Crystal record: ZrSiSb2 (Amm2)

This crystal was built from ZrAlSb2 (Amm2) by replacing Al by Si.

Method
We optimised the atoms and lattice with plane-wave r2SCAN in our DFT code, keeping the symmetry. For comparison we relaxed it with PBEsol (our DFT code).

Computing times, on virtual CPUs of a shared Intel Xeon server
Method | k-points | One run
r2SCAN (our DFT code) | 8×9×9 | 1.9 min on 1 CPU
PBEsol (our DFT code) | 8×9×9 | 68 s on 1 CPU
MS-PBEl (VASP) | 8×9×9 | not given
SCAN (VASP) | 8×9×9 | not given
HSE06 (our DFT code) | 7×7×7 | 2.8 min on 2 CPUs
One run is the wall time to compute the 4-atom cell from scratch, at fixed geometry with those k-points, plus any analysis of its bands, orbitals and charges, which differs between methods.

The plasma energy is the unscreened one, from the bands' slopes on the Fermi surface, which was sampled on a fine grid of its own, and not on the k-mesh. It is not the plasmon's energy, which is shifted by transitions between bands. Among metals that have been measured, Drude fits to optical data mostly come within 10% of such values for simple and noble metals. They are up to about 40% lower for transition metals and their compounds, and lower still for strongly correlated ones. The mean over directions is a root mean square. The product ρλ of resistivity and mean free path follows from the Fermi surface alone, which was sampled on a fine grid of its own, and not on the k-mesh. It assumes one mean free path λ for all electrons, and gives neither ρ nor λ by itself. The smaller it is, the less resistivity a thin film's or wire's surfaces add. As a guide to real films it is rough: among metals that have been measured, fits to resistivity against thickness match it for some, and are larger for most, at times tenfold. The mean over directions is a harmonic one.

Properties
Property | r2SCAN | PBEsol
Formation energy (eV/atom) | −0.422 | −0.467
Volume per atom (Å³) | 22.32 | 21.60
Drude plasma energy (mean over directions), in eV | 2.41 | 2.32
Resistivity times mean free path, ρλ (mean over directions), in 10⁻¹⁶ Ω m² | 54.7 | 57.8

It has no band gap in r2SCAN, and the states at the Fermi level are mainly Sb p and Zr d. It has none in HSE06 either. With a finer grid through the Fermi surface, r2SCAN gives a Drude plasma energy (mean over directions) of 2.36 eV.

Stability
At 0 K, PBEsol finds it unstable, with imaginary vibration at the zone centre (down to 99i cm⁻¹).

Structure
data_ZrSiSb2
_symmetry_space_group_name_H-M 'Amm2'
_symmetry_Int_Tables_number 38
_cell_length_a 4.002
_cell_length_b 4.097
_cell_length_c 10.887
_cell_angle_alpha 90
_cell_angle_beta 90
_cell_angle_gamma 90
loop_
_atom_site_label
_atom_site_fract_x
_atom_site_fract_y
_atom_site_fract_z
Si1 0.5 0 0.8194
Zr1 0 0 0.9965
Sb1 0 0 0.2877
Sb2 0.5 0 0.5818